Relaxed structures: NbW2MoTe8

In NbW2MoTe8, every Te atom was replaced by S or Se. Each began in the structure of NbW2MoTe8, and the atoms and the lattice relaxed within its symmetry.

NbW2MoTe8 (P3m1), relaxed in rVV10 (our DFT code):
{"group": "P3m1", "cell": {"a": 3.63, "c": 28.369}, "sites": [["Mo", "1c", "2/3", "1/3", 0.6247], ["Nb", "1a", 0, 0, 0.8746], ["Te", "1a", 0, 0, 0.0613], ["Te", "1a", 0, 0, 0.1894], ["Te", "1a", 0, 0, 0.5608], ["Te", "1a", 0, 0, 0.6886], ["Te", "1c", "2/3", "1/3", 0.3112], ["Te", "1c", "2/3", "1/3", 0.4393], ["Te", "1c", "2/3", "1/3", 0.808], ["Te", "1c", "2/3", "1/3", 0.9414], ["W", "1a", 0, 0, 0.3752], ["W", "1c", "2/3", "1/3", 0.1254]]}

NbW2MoTe8 (P3m1), relaxed in optB86b-vdW (VASP):
{"group": "P3m1", "cell": {"a": 3.563, "c": 28.055}, "sites": [["Mo", "1c", "2/3", "1/3", 0.6251], ["Nb", "1a", 0, 0, 0.8745], ["Te", "1a", 0, 0, 0.0606], ["Te", "1a", 0, 0, 0.1895], ["Te", "1a", 0, 0, 0.5609], ["Te", "1a", 0, 0, 0.6894], ["Te", "1c", "2/3", "1/3", 0.3108], ["Te", "1c", "2/3", "1/3", 0.4397], ["Te", "1c", "2/3", "1/3", 0.8072], ["Te", "1c", "2/3", "1/3", 0.9419], ["W", "1a", 0, 0, 0.3753], ["W", "1c", "2/3", "1/3", 0.125]]}

NbW2MoS8 (P3m1), relaxed in r2SCAN+rVV10 (our DFT code):
{"group": "P3m1", "cell": {"a": 3.212, "c": 24.767}, "sites": [["Mo", "1c", "2/3", "1/3", 0.6249], ["Nb", "1a", 0, 0, 0.8747], ["S", "1a", 0, 0, 0.0626], ["S", "1a", 0, 0, 0.1876], ["S", "1a", 0, 0, 0.5626], ["S", "1a", 0, 0, 0.6872], ["S", "1c", "2/3", "1/3", 0.3127], ["S", "1c", "2/3", "1/3", 0.4377], ["S", "1c", "2/3", "1/3", 0.8103], ["S", "1c", "2/3", "1/3", 0.9392], ["W", "1a", 0, 0, 0.3752], ["W", "1c", "2/3", "1/3", 0.1251]]}

NbW2MoS8 (P3m1), relaxed in rVV10 (our DFT code):
{"group": "P3m1", "cell": {"a": 3.253, "c": 24.766}, "sites": [["Mo", "1c", "2/3", "1/3", 0.6248], ["Nb", "1a", 0, 0, 0.8747], ["S", "1a", 0, 0, 0.0619], ["S", "1a", 0, 0, 0.1887], ["S", "1a", 0, 0, 0.5617], ["S", "1a", 0, 0, 0.6879], ["S", "1c", "2/3", "1/3", 0.3118], ["S", "1c", "2/3", "1/3", 0.4386], ["S", "1c", "2/3", "1/3", 0.8095], ["S", "1c", "2/3", "1/3", 0.94], ["W", "1a", 0, 0, 0.3752], ["W", "1c", "2/3", "1/3", 0.1253]]}

NbW2MoS8 (P3m1), relaxed in optB86b-vdW (VASP):
{"group": "P3m1", "cell": {"a": 3.206, "c": 24.63}, "sites": [["Mo", "1c", "2/3", "1/3", 0.6249], ["Nb", "1a", 0, 0, 0.8746], ["S", "1a", 0, 0, 0.0616], ["S", "1a", 0, 0, 0.1885], ["S", "1a", 0, 0, 0.5619], ["S", "1a", 0, 0, 0.688], ["S", "1c", "2/3", "1/3", 0.3119], ["S", "1c", "2/3", "1/3", 0.4388], ["S", "1c", "2/3", "1/3", 0.8088], ["S", "1c", "2/3", "1/3", 0.9404], ["W", "1a", 0, 0, 0.3753], ["W", "1c", "2/3", "1/3", 0.1251]]}

NbW2MoSe8 (P3m1), relaxed in r2SCAN+rVV10 (our DFT code):
{"group": "P3m1", "cell": {"a": 3.341, "c": 26.1}, "sites": [["Mo", "1c", "2/3", "1/3", 0.6248], ["Nb", "1a", 0, 0, 0.8747], ["Se", "1a", 0, 0, 0.062], ["Se", "1a", 0, 0, 0.1885], ["Se", "1a", 0, 0, 0.5618], ["Se", "1a", 0, 0, 0.6879], ["Se", "1c", "2/3", "1/3", 0.312], ["Se", "1c", "2/3", "1/3", 0.4384], ["Se", "1c", "2/3", "1/3", 0.8094], ["Se", "1c", "2/3", "1/3", 0.9401], ["W", "1a", 0, 0, 0.3752], ["W", "1c", "2/3", "1/3", 0.1252]]}

NbW2MoSe8 (P3m1), relaxed in rVV10 (our DFT code):
{"group": "P3m1", "cell": {"a": 3.391, "c": 26.192}, "sites": [["Mo", "1c", "2/3", "1/3", 0.6247], ["Nb", "1a", 0, 0, 0.8747], ["Se", "1a", 0, 0, 0.0612], ["Se", "1a", 0, 0, 0.1896], ["Se", "1a", 0, 0, 0.5607], ["Se", "1a", 0, 0, 0.6886], ["Se", "1c", "2/3", "1/3", 0.311], ["Se", "1c", "2/3", "1/3", 0.4395], ["Se", "1c", "2/3", "1/3", 0.8085], ["Se", "1c", "2/3", "1/3", 0.9409], ["W", "1a", 0, 0, 0.3752], ["W", "1c", "2/3", "1/3", 0.1254]]}

NbW2MoSe8 (P3m1), relaxed in optB86b-vdW (VASP):
{"group": "P3m1", "cell": {"a": 3.337, "c": 26.018}, "sites": [["Mo", "1c", "2/3", "1/3", 0.6249], ["Nb", "1a", 0, 0, 0.8746], ["Se", "1a", 0, 0, 0.061], ["Se", "1a", 0, 0, 0.1894], ["Se", "1a", 0, 0, 0.561], ["Se", "1a", 0, 0, 0.6888], ["Se", "1c", "2/3", "1/3", 0.3111], ["Se", "1c", "2/3", "1/3", 0.4395], ["Se", "1c", "2/3", "1/3", 0.808], ["Se", "1c", "2/3", "1/3", 0.9413], ["W", "1a", 0, 0, 0.3753], ["W", "1c", "2/3", "1/3", 0.1252]]}
